Relaxed structures: RuCu

In RuCu, a fraction x of the Cu atoms was replaced by Ag. Every composition used one cell of 8 atoms with 4 of these sites, and the atoms and the lattice relaxed.

Ru2CuAg (P2/m), relaxed in PBEsol (GPAW):
{"group": "P2/m", "cell": {"a": 4.576, "b": 2.669, "c": 4.744, "beta": 108.55}, "sites": [["Ag", "1a", 0, 0, 0], ["Cu", "1e", 0.5, 0.5, 0], ["Ru", "1f", 0, 0.5, 0.5], ["Ru", "1g", 0.5, 0, 0.5]]}
